Relaxed structures: SnGe3

One point defect at a time was put into SnGe3: Sn vacancy; Ge-on-Sn antisite; Sn interstitial. The perfect cell has 32 atoms. Its lattice was held, and the atoms relaxed.

SnGe3 (P63mc), relaxed in PBE (GPAW):
{"group": "P6_3mc", "cell": {"a": 4.23, "c": 13.884}, "sites": [["Ge", "2a", 0, 0, 0.0932], ["Ge", "2a", 0, 0, 0.414], ["Ge", "2b", "1/3", "2/3", 0.1491], ["Sn", "2b", "1/3", "2/3", 0.3437]]}

A neutral Sn vacancy in SnGe3 (P63mc), 32-atom cell, relaxed in PBE (GPAW):
{"group": "P3m1", "cell": {"a": 8.46, "c": 13.884}, "sites": [["Ge", "1a", 0, 0, 0.1342], ["Ge", "1b", "1/3", "2/3", 0.0967], ["Ge", "1b", "1/3", "2/3", 0.4115], ["Ge", "1b", "1/3", "2/3", 0.5917], ["Ge", "1b", "1/3", "2/3", 0.9171], ["Ge", "1c", "2/3", "1/3", 0.6395], ["Ge", "3d", 0.0035, 0.5018, 0.159], ["Ge", "3d", 0.1659, 0.3318, 0.6485], ["Ge", "3d", 0.2659, 0.1329, 0.4041], ["Ge", "3d", 0.3277, 0.1639, 0.5845], ["Ge", "3d", 0.3331, 0.1665, 0.9162], ["Ge", "3d", 0.3413, 0.1707, 0.0978], ["Sn", "1c", "2/3", "1/3", 0.8385], ["Sn", "3d", 0.1668, 0.3335, 0.8435], ["Sn", "3d", 0.5076, 0.0153, 0.3554]]}

A neutral Ge-on-Sn antisite in SnGe3 (P63mc), 32-atom cell, relaxed in PBE (GPAW):
{"group": "P3m1", "cell": {"a": 8.46, "c": 13.884}, "sites": [["Ge", "1a", 0, 0, 0.158], ["Ge", "1a", 0, 0, 0.3446], ["Ge", "1b", "1/3", "2/3", 0.0929], ["Ge", "1b", "1/3", "2/3", 0.4146], ["Ge", "1b", "1/3", "2/3", 0.5938], ["Ge", "1b", "1/3", "2/3", 0.9135], ["Ge", "1c", "2/3", "1/3", 0.6455], ["Ge", "3d", 0.0006, 0.5003, 0.1496], ["Ge", "3d", 0.1663, 0.3325, 0.6488], ["Ge", "3d", 0.3204, 0.1602, 0.41], ["Ge", "3d", 0.3307, 0.1653, 0.5905], ["Ge", "3d", 0.332, 0.166, 0.0957], ["Ge", "3d", 0.3326, 0.1663, 0.9156], ["Sn", "1c", "2/3", "1/3", 0.8433], ["Sn", "3d", 0.0006, 0.5003, 0.3441], ["Sn", "3d", 0.1662, 0.3325, 0.8437]]}

A neutral Sn interstitial in SnGe3 (P63mc), 32-atom cell, relaxed in PBE (GPAW):
33
Lattice="8.4599 0 0 -4.2299 7.3265 0 0 0 13.8837" pbc="T T T"
Ge 0 0.078 1.247
Ge -2.112 3.73 1.267
Ge 2.112 3.73 1.267
Ge 4.23 0.081 1.416
Ge 0 2.51 2.031
Ge 4.23 2.551 2.035
Ge -2.144 6.165 2.048
Ge 2.144 6.165 2.048
Sn 0 2.514 4.724
Sn 4.23 2.573 4.693
Sn -2.163 6.156 4.74
Sn 2.163 6.156 4.74
Ge 4.23 0.092 5.494
Ge 0 0.098 5.742
Ge -2.108 3.719 5.712
Ge 2.108 3.719 5.712
Ge 4.23 0.268 7.944
Ge 0 0.031 8.235
Ge 2.19 3.707 8.198
Ge 6.27 3.707 8.198
Ge 2.158 1.255 8.98
Ge 6.302 1.255 8.98
Ge 4.23 4.938 9.002
Sn 0 5.142 8.958
Ge 0 2.497 10.002
Sn 2.182 1.248 11.716
Sn 6.278 1.248 11.716
Sn 4.23 4.958 11.683
Sn 0 4.966 11.813
Ge 0 0.075 12.636
Ge -2.142 3.713 12.668
Ge 2.142 3.713 12.668
Ge 4.23 0.043 12.838
